Relaxed structures: NaInAs

In NaInAs, every In atom was replaced by Al, Ga or Tl. Each began in the structure of NaInAs, and the atoms and the lattice relaxed within its symmetry.

NaInAs (C2/m), relaxed in r2SCAN (VASP):
{"group": "C2/m", "cell": {"a": 10.962, "b": 4.127, "c": 7.654, "beta": 119.47}, "sites": [["As", "4i", 0.1893, 0.5, 0.7268], ["In", "4i", 0.146, 0.5, 0.0551], ["Na", "4i", 0.0754, 0, 0.3706]]}

NaInAs (C2/m), relaxed in PBEsol (VASP):
{"group": "C2/m", "cell": {"a": 10.886, "b": 4.122, "c": 7.642, "beta": 120.12}, "sites": [["As", "4i", 0.1855, 0.5, 0.7232], ["In", "4i", 0.147, 0.5, 0.0556], ["Na", "4i", 0.0746, 0, 0.3657]]}

NaInAs (C2/m), relaxed in LDA (SIESTA):
{"group": "C2/m", "cell": {"a": 10.839, "b": 4.099, "c": 7.448, "beta": 120.29}, "sites": [["As", "4i", 0.1847, 0.5, 0.2175], ["In", "4i", 0.1458, 0.5, 0.5559], ["Na", "4i", 0.0743, 0, 0.8641]]}

NaAlAs (C2/m), relaxed in PBEsol (VASP):
{"group": "C2/m", "cell": {"a": 10.074, "b": 3.891, "c": 7.673, "beta": 119.02}, "sites": [["Al", "4i", 0.1467, 0.5, 0.0477], ["As", "4i", 0.1953, 0.5, 0.7485], ["Na", "4i", 0.0697, 0, 0.3624]]}

NaAlAs (C2/m), relaxed in LDA (SIESTA):
{"group": "C2/m", "cell": {"a": 9.988, "b": 3.862, "c": 7.528, "beta": 119.12}, "sites": [["Al", "4i", 0.1461, 0.5, 0.0484], ["As", "4i", 0.1942, 0.5, 0.7445], ["Na", "4i", 0.0695, 0, 0.3625]]}

NaGaAs (C2/m), relaxed in r2SCAN (VASP):
{"group": "C2/m", "cell": {"a": 10.101, "b": 3.908, "c": 7.617, "beta": 119.39}, "sites": [["As", "4i", 0.1991, 0.5, 0.7521], ["Ga", "4i", 0.1399, 0.5, 0.0485], ["Na", "4i", 0.0676, 0, 0.3606]]}

NaGaAs (C2/m), relaxed in PBEsol (VASP):
{"group": "C2/m", "cell": {"a": 10.114, "b": 3.904, "c": 7.603, "beta": 120.01}, "sites": [["As", "4i", 0.1972, 0.5, 0.7497], ["Ga", "4i", 0.1401, 0.5, 0.048], ["Na", "4i", 0.0682, 0, 0.3594]]}

NaGaAs (C2/m), relaxed in LDA (SIESTA):
{"group": "C2/m", "cell": {"a": 10.054, "b": 3.882, "c": 7.438, "beta": 120.19}, "sites": [["As", "4i", 0.1957, 0.5, 0.7442], ["Ga", "4i", 0.1395, 0.5, 0.0482], ["Na", "4i", 0.0671, 0, 0.3571]]}

NaTlAs (C2/m), relaxed in PBEsol (VASP):
{"group": "C2/m", "cell": {"a": 11.029, "b": 4.559, "c": 7.486, "beta": 125.23}, "sites": [["As", "4i", 0.1396, 0.5, 0.6538], ["Na", "4i", 0.0742, 0, 0.3372], ["Tl", "4i", 0.1723, 0.5, 0.0861]]}

NaTlAs (C2/m), relaxed in LDA (SIESTA):
{"group": "C2/m", "cell": {"a": 11.035, "b": 4.512, "c": 7.229, "beta": 125.07}, "sites": [["As", "4i", 0.1436, 0.5, 0.1523], ["Na", "4i", 0.0719, 0, 0.8327], ["Tl", "4i", 0.1681, 0.5, 0.586]]}

NaAlAs (C2/m), held on the lattice of NaInAs, relaxed in r2SCAN (VASP):
{"group": "C2/m", "cell": {"a": 10.96, "b": 4.127, "c": 7.656, "beta": 119.47}, "sites": [["Al", "4i", 0.1467, 0.5, 0.0471], ["As", "4i", 0.2077, 0.5, 0.7608], ["Na", "4i", 0.0723, 0, 0.3614]]}

NaAlAs (C2/m), held on the lattice of NaInAs, relaxed in PBEsol (VASP):
{"group": "C2/m", "cell": {"a": 10.887, "b": 4.122, "c": 7.641, "beta": 120.12}, "sites": [["Al", "4i", 0.1459, 0.5, 0.047], ["As", "4i", 0.2053, 0.5, 0.7582], ["Na", "4i", 0.0734, 0, 0.3634]]}

NaAlAs (C2/m), held on the lattice of NaInAs, relaxed in LDA (SIESTA):
{"group": "C2/m", "cell": {"a": 10.838, "b": 4.099, "c": 7.449, "beta": 120.29}, "sites": [["Al", "4i", 0.1444, 0.5, 0.5475], ["As", "4i", 0.2046, 0.5, 0.2534], ["Na", "4i", 0.0767, 0, 0.8684]]}
